Crystal record: Mg2HfZrPt4 (P4/mmm)

This crystal was modelled from Mg2HfZrRh4 (P4/mmm) by replacing Rh by Pt.

How was it computed?
Structure relaxed by r2SCAN in our DFT code. Relaxed separately: PBEsol (our DFT code), the machine-learned potential PET-MAD-S 1.6 and LDA (VASP).

Computing times, on virtual CPUs of a shared AMD EPYC server
Method | k-points | One run
r2SCAN (our DFT code) | 8×8×6 | 75 s on 1 CPU
PBEsol (our DFT code) | 8×8×6 | 42 s on 1 CPU
LDA (VASP) | 8×8×6 | not given
SCAN+rVV10 (VASP) | 8×8×6 | not given
SCAN (VASP) | 8×8×6 | not given
HSE06 (our DFT code) | 7×7×5 | 56 s on 6 CPUs
HSEsol+SOC (our DFT code) | 7×7×5 | 2.1 min on 16 CPUs
PET-MAD-S 1.6 | n/a | under 1 s on 1 CPU
One run is the wall time to compute the 8-atom cell from scratch, at fixed geometry with those k-points, plus any analysis of its bands, orbitals and charges, which differs between methods.

The density of states is a broadened average over interpolated bands, and can be 20% or more from the value at the Fermi level itself.

Where are the atoms?
data_Mg2HfZrPt4
_symmetry_space_group_name_H-M 'P4/mmm'
_symmetry_Int_Tables_number 123
_cell_length_a 4.568
_cell_length_b 4.568
_cell_length_c 6.571
_cell_angle_alpha 90
_cell_angle_beta 90
_cell_angle_gamma 90
loop_
_atom_site_label
_atom_site_fract_x
_atom_site_fract_y
_atom_site_fract_z
Mg1 0 0 0
Mg2 0.5 0.5 0.5
Zr1 0.5 0.5 0
Pt1 0 0.5 0.253
Hf1 0 0 0.5

What is known of its stability?
At 0 K, PBEsol finds an imaginary vibration in a supercell of 144 atoms, which may only come from too few k-points.

What does the calculation predict?
Formation energy (eV/atom): r2SCAN gives −1.048, PBEsol gives −0.957, PET-MAD-S 1.6 gives −1.050, LDA gives −0.993
Volume per atom (Å³): r2SCAN gives 17.14, PBEsol gives 16.88, PET-MAD-S 1.6 gives 17.20, LDA gives 16.53
Bulk modulus (GPa): PBEsol gives 169, PET-MAD-S 1.6 gives 143
Density of states at E_F (states/eV per atom): r2SCAN gives 0.46, PBEsol gives 0.50, LDA gives 0.49
Highest phonon at Γ (cm⁻¹): PBEsol gives 285, PET-MAD-S 1.6 gives 282

It has no band gap in r2SCAN. It has none in HSE06 or HSEsol+SOC either.